Computed properties of Ag3Cd2HgP3S12 (C2)

This crystal was modelled from NaHgPS4 (I-4) by replacing Na by Ag, then replacing 66.7% of the Hg by Cd in an ordered pattern.

Method
The geometry is from r2SCAN (VASP, 450 eV cutoff) under symmetry constraints. Values from the hybrid HSE06 (VASP) and PBEsol (VASP) follow a separate relaxation.

Computing times, on virtual CPUs of a shared Intel Xeon server
Method | k-points | One run
r2SCAN (VASP) | 4×4×4 | 3.4 min on 8 CPUs
PBEsol (VASP) | 4×4×4 | 3 min on 4 CPUs
HSE06 (VASP) | 2×2×2 | 5.9 min on 16 CPUs
One run is the wall time to compute the 21-atom cell from scratch, at fixed geometry with those k-points, plus any analysis of its bands, orbitals and charges, which differs between methods. Semilocal runs correct the energies, forces and stresses of HSE06 (VASP) for a coarse k-mesh, and a single run's time leaves them out.

Spin-orbit coupling is left out of the properties listed below, though the crystal holds Hg. The formation energy's elemental references include orthorhombic P and the S8 molecule. The HSE06 k-mesh is coarse, which can put its gap about 0.1 eV off.

Properties
Method | Band gap (eV) | Formation energy (eV/atom) | Volume per atom (Å³) | Harmonic-mean electron mass (m_e)
r2SCAN | 2.05 | −0.389 | 24.46 | 0.324
HSE06 | 2.80 | −0.374 | 24.82 | n/a
PBEsol | 1.68 | −0.300 | 23.47 | 0.281

In r2SCAN the gap is indirect; the valence edge is mainly S p and Ag d; the conduction edge is mainly S s, Hg s and S p.

Stability
At 0 K, the machine-learned potential PET-MAD-S 1.6 finds no imaginary vibration in a supercell of 42 atoms.

Structure
data_Ag3Cd2HgP3S12
_symmetry_space_group_name_H-M 'C2'
_symmetry_Int_Tables_number 5
_cell_length_a 18.921
_cell_length_b 9.559
_cell_length_c 5.986
_cell_angle_alpha 90
_cell_angle_beta 108.44
_cell_angle_gamma 90
loop_
_atom_site_label
_atom_site_fract_x
_atom_site_fract_y
_atom_site_fract_z
Ag1 0.1657 0.1661 0.1606
Ag2 0 0.6671 0.5
P1 0 0.4179 0
P2 0.3335 0.4161 0.3336
S1 0.4304 0.024 0.1422
S2 0.0962 0.019 0.8107
S3 0.2349 0.0256 0.5246
S4 0.0713 0.3121 0.2787
S5 0.0965 0.8087 0.3876
S6 0.2624 0.3105 0.0542
Cd1 0.1671 0.6666 0.166
Hg1 0 0.1677 0.5